Relaxed structures: CoTa2O6

Biaxial strain was applied to CoTa2O6 in the (001) plane. Positive strain is tensile. Indices refer to the conventional cell of the ordered crystal (C2/m). The atoms and the rest of the lattice relaxed, so that the only stress is the imposed one.

CoTa2O6 (C2/m), -0.8% biaxial strain in the (001) plane, spin-polarized, relaxed in PBEsol (VASP):
{"group": "C2/m", "cell": {"a": 9.718, "b": 3.723, "c": 6.531, "beta": 114.94}, "sites": [["Co", "2c", 0, 0, 0.5], ["O", "4i", 0.0112, 0, 0.2093], ["O", "4i", 0.1484, 0.5, 0.5839], ["O", "4i", 0.1951, 0.5, 0.0647], ["Ta", "4i", 0.183, 0, 0.1483]]}

CoTa2O6 (C2/m), -1.6% biaxial strain in the (001) plane, spin-polarized, relaxed in PBEsol (VASP):
{"group": "C2/m", "cell": {"a": 9.64, "b": 3.693, "c": 6.561, "beta": 114.53}, "sites": [["Co", "2c", 0, 0, 0.5], ["O", "4i", 0.0098, 0, 0.2091], ["O", "4i", 0.1485, 0.5, 0.5833], ["O", "4i", 0.1937, 0.5, 0.0628], ["Ta", "4i", 0.1833, 0, 0.1503]]}

CoTa2O6 (C2/m), -2.4% biaxial strain in the (001) plane, spin-polarized, relaxed in PBEsol (VASP):
{"group": "C2/m", "cell": {"a": 9.562, "b": 3.663, "c": 6.596, "beta": 114.11}, "sites": [["Co", "2c", 0, 0, 0.5], ["O", "4i", 0.0086, 0, 0.2092], ["O", "4i", 0.1486, 0.5, 0.5827], ["O", "4i", 0.1921, 0.5, 0.0607], ["Ta", "4i", 0.1838, 0, 0.1523]]}

CoTa2O6 (C2/m), -2.4% biaxial strain in the (001) plane, other dimensions held, spin-polarized, relaxed in PBEsol (VASP):
{"group": "C2/m", "cell": {"a": 9.562, "b": 3.663, "c": 6.475, "beta": 114.79}, "sites": [["Co", "2c", 0, 0, 0.5], ["O", "4i", 0.0071, 0, 0.2074], ["O", "4i", 0.1473, 0.5, 0.5739], ["O", "4i", 0.1933, 0.5, 0.0622], ["Ta", "4i", 0.1837, 0, 0.1536]]}
